Relaxed structures: NiC2N2S2

One point defect at a time was put into NiC2N2S2: N vacancy; N-on-S antisite; C interstitial. The perfect cell has 42 atoms. Its lattice was held, and the atoms relaxed.

A neutral N vacancy in NiC2N2S2 (C2/m), 42-atom cell, spin-polarized, relaxed in r2SCAN+rVV10:
41
Lattice="3.4567 5.4143 5.8937 3.4567 -5.4143 5.8937 10.3957 0 0.1685" pbc="T T T"
N 8.777 0 1.07
C 7.639 0 1.317
S 6.025 0 1.612
S 2.764 -3.533 4.318
S 2.764 3.533 4.318
S 7.902 -1.816 4.406
S 7.902 1.816 4.406
S 11.782 0 4.47
C 6.287 -1.769 4.708
C 6.287 1.769 4.708
C 11.544 -3.568 4.757
C 11.544 3.568 4.757
N 10.4 -3.57 4.985
N 5.15 -1.722 4.966
C 10.357 0 5.013
N 5.15 1.722 4.966
N 10.4 3.57 4.985
Ni 8.713 -3.605 5.95
Ni 8.757 0 5.963
Ni 8.713 3.605 5.95
Ni 3.571 -1.822 6.052
Ni 3.571 1.822 6.052
N 7.036 -3.629 6.928
N 7.047 0 6.94
N 7.036 3.629 6.928
N 12.247 -1.785 7.045
N 12.247 1.785 7.045
C 5.894 -3.636 7.157
C 5.908 0 7.187
C 5.894 3.636 7.157
C 11.104 -1.802 7.271
C 11.104 1.802 7.271
S 9.478 -1.797 7.513
S 9.478 1.797 7.513
S 14.67 -3.642 7.593
S 14.681 0 7.641
S 14.67 3.642 7.593
S 11.437 0 10.291
C 9.815 0 10.554
N 8.671 0 10.775
Ni 6.982 0 11.73

A neutral N vacancy in NiC2N2S2 (C2/m), 42-atom cell, spin-polarized, relaxed in rVV10:
41
Lattice="3.5256 5.5195 5.9141 3.5256 -5.5195 5.9141 10.4532 0 0.2567" pbc="T T T"
N 8.84 0 1.139
C 7.694 0 1.396
S 6.067 0 1.684
S 2.842 -3.627 4.292
S 2.842 3.627 4.292
S 7.992 -1.89 4.404
S 7.992 1.89 4.404
S 11.705 0 4.578
C 6.373 -1.832 4.723
C 6.373 1.832 4.723
C 11.664 -3.656 4.814
C 11.664 3.656 4.814
N 10.513 -3.658 5.05
N 5.229 -1.793 5.002
N 5.229 1.793 5.002
N 10.513 3.658 5.05
C 10.322 0 5.252
Ni 8.818 -3.685 5.996
Ni 8.818 3.685 5.996
Ni 3.656 -1.888 6.082
Ni 3.656 1.888 6.082
Ni 8.832 0 6.16
N 7.141 -3.709 6.969
N 7.149 0 7.015
N 7.141 3.709 6.969
N 12.379 -1.829 7.106
N 12.379 1.829 7.106
C 5.993 -3.713 7.215
C 5.996 0 7.24
C 5.993 3.713 7.215
C 11.233 -1.872 7.37
C 11.233 1.872 7.37
S 9.598 -1.875 7.61
S 9.598 1.875 7.61
S 14.812 -3.719 7.738
S 14.812 3.719 7.738
S 14.814 0 7.763
S 11.61 0 10.33
C 9.974 0 10.588
N 8.824 0 10.824
Ni 7.127 0 11.76

A neutral N-on-S antisite in NiC2N2S2 (C2/m), 42-atom cell, spin-polarized, relaxed in r2SCAN+rVV10:
42
Lattice="3.4567 5.4143 5.8937 3.4567 -5.4143 5.8937 10.3957 0 0.1685" pbc="T T T"
N 8.698 0 1.049
C 7.56 0 1.294
S 5.944 0 1.591
S 2.699 -3.512 4.313
S 2.699 3.512 4.313
S 7.882 -1.782 4.4
S 7.882 1.782 4.4
C 11.476 -3.548 4.749
C 6.258 -1.732 4.683
C 6.258 1.732 4.683
C 11.476 3.548 4.749
N 5.114 -1.683 4.902
N 5.114 1.683 4.902
N 10.334 -3.576 4.977
N 10.442 0 4.977
N 10.334 3.576 4.977
C 11.642 0 5.095
N 12.892 0 5.162
Ni 8.64 -3.606 5.927
Ni 8.64 3.606 5.927
Ni 8.752 0 5.963
Ni 13.811 -1.676 6.061
Ni 13.811 1.676 6.061
N 6.957 -3.617 6.893
N 7.046 0 6.899
N 6.957 3.617 6.893
C 5.815 -3.619 7.124
N 12.177 -1.846 7.13
N 12.177 1.846 7.13
C 5.815 3.619 7.124
C 5.912 0 7.169
C 11.025 -1.834 7.298
C 11.025 1.834 7.298
S 9.395 -1.794 7.495
S 9.395 1.794 7.495
S 14.593 -3.612 7.561
S 14.593 3.612 7.561
S 14.7 0 7.687
S 11.36 0 10.271
C 9.738 0 10.539
N 8.595 0 10.762
Ni 6.912 0 11.731

A neutral N-on-S antisite in NiC2N2S2 (C2/m), 42-atom cell, spin-polarized, relaxed in rVV10:
42
Lattice="3.5256 5.5195 5.9141 3.5256 -5.5195 5.9141 10.4532 0 0.2567" pbc="T T T"
N 8.751 0 1.116
C 7.605 0 1.371
S 5.975 0 1.663
S 2.767 -3.567 4.306
S 2.767 3.567 4.306
S 7.97 -1.81 4.439
S 7.97 1.81 4.439
C 6.331 -1.76 4.714
C 6.331 1.76 4.714
C 11.588 -3.609 4.822
C 11.588 3.609 4.822
N 5.177 -1.706 4.935
N 5.177 1.706 4.935
N 10.508 0 5.022
N 10.437 -3.641 5.057
N 10.437 3.641 5.057
C 11.721 0 5.184
N 12.976 0 5.238
Ni 8.736 -3.671 5.988
Ni 8.736 3.671 5.988
Ni 13.922 -1.682 6.148
Ni 8.88 0 6.059
Ni 13.922 1.682 6.148
N 7.052 -3.686 6.944
N 7.168 0 6.943
N 7.052 3.686 6.944
C 5.902 -3.694 7.189
N 12.306 -1.875 7.22
C 6.025 0 7.219
N 12.306 1.875 7.22
C 5.902 3.694 7.189
C 11.145 -1.86 7.396
C 11.145 1.86 7.396
S 9.5 -1.816 7.582
S 9.5 1.816 7.582
S 14.726 -3.695 7.713
S 14.726 3.695 7.713
S 14.86 0 7.825
S 11.527 0 10.332
C 9.891 0 10.592
N 8.739 0 10.825
Ni 7.058 0 11.786

A neutral C interstitial in NiC2N2S2 (C2/m), 42-atom cell, spin-polarized, relaxed in r2SCAN+rVV10:
43
Lattice="3.4567 5.4143 5.8937 3.4567 -5.4143 5.8937 10.3957 0 0.1685" pbc="T T T"
N 8.663 0.008 1.108
C 7.527 0.046 1.36
S 5.919 0.061 1.686
S 8.457 -1.27 4.049
S 2.577 -3.649 4.334
S 2.712 3.584 4.34
S 2.854 -0.011 4.351
S 7.957 1.966 4.374
C 7.547 -2.426 4.735
C 6.339 1.908 4.669
C 11.352 -3.669 4.785
C 6.195 -2.29 4.835
C 11.643 0.143 4.796
C 11.491 3.623 4.798
N 5.041 -2.121 4.911
N 5.204 1.883 4.926
N 10.211 -3.664 5.02
N 10.354 3.671 5.043
N 10.521 0.299 5.06
Ni 8.784 0.194 5.858
Ni 3.518 1.806 5.913
Ni 8.491 -3.671 5.976
Ni 8.668 3.66 6.016
Ni 13.812 -1.851 6.081
Ni 13.804 5.399 6.055
N 7.033 0.007 6.707
N 12.114 -1.784 7.004
C 5.91 -0.032 7.014
N 6.979 3.625 6.976
N 6.89 -3.726 7.059
N 12.224 1.828 7.083
C 10.962 -1.781 7.189
C 5.836 3.626 7.203
C 5.744 -3.692 7.275
C 11.082 1.866 7.316
S 9.339 -1.721 7.409
S 14.704 -0.051 7.558
S 9.461 1.896 7.589
S 14.613 3.611 7.648
S 14.517 -3.646 7.669
S 11.316 -0.005 10.334
C 9.695 -0.033 10.599
N 8.556 -0.009 10.836

A neutral C interstitial in NiC2N2S2 (C2/m), 42-atom cell, spin-polarized, relaxed in rVV10:
43
Lattice="3.5256 5.5195 5.9141 3.5256 -5.5195 5.9141 10.4532 0 0.2567" pbc="T T T"
N 8.708 0.004 1.179
C 7.563 0.048 1.436
S 5.939 0.064 1.748
S 8.555 -1.305 4.115
S 2.619 -3.72 4.319
S 2.78 3.66 4.322
S 2.919 -0.015 4.355
S 8.052 1.996 4.396
C 6.421 1.939 4.687
C 7.655 -2.478 4.801
C 11.441 -3.733 4.866
C 6.289 -2.343 4.885
C 11.751 0.133 4.885
C 11.602 3.694 4.858
N 5.129 -2.162 4.961
N 5.279 1.914 4.959
N 10.292 -3.726 5.113
N 10.456 3.741 5.112
N 10.62 0.28 5.16
Ni 8.885 0.199 5.93
Ni 3.591 1.842 5.93
Ni 8.568 -3.751 6.026
Ni 8.765 3.726 6.066
Ni 13.945 -1.884 6.192
Ni 13.921 5.501 6.156
N 7.139 0.018 6.755
N 7.072 3.697 7.011
N 6.983 -3.809 7.096
N 12.244 -1.819 7.105
C 6.008 -0.023 7.068
N 12.352 1.876 7.172
C 5.83 -3.774 7.332
C 11.086 -1.805 7.312
C 5.923 3.7 7.252
C 11.202 1.918 7.415
S 9.455 -1.735 7.544
S 14.844 -0.05 7.693
S 9.57 1.959 7.69
S 14.649 -3.72 7.815
S 14.744 3.683 7.785
S 11.462 -0.018 10.355
C 9.83 -0.039 10.624
N 8.686 -0.006 10.885
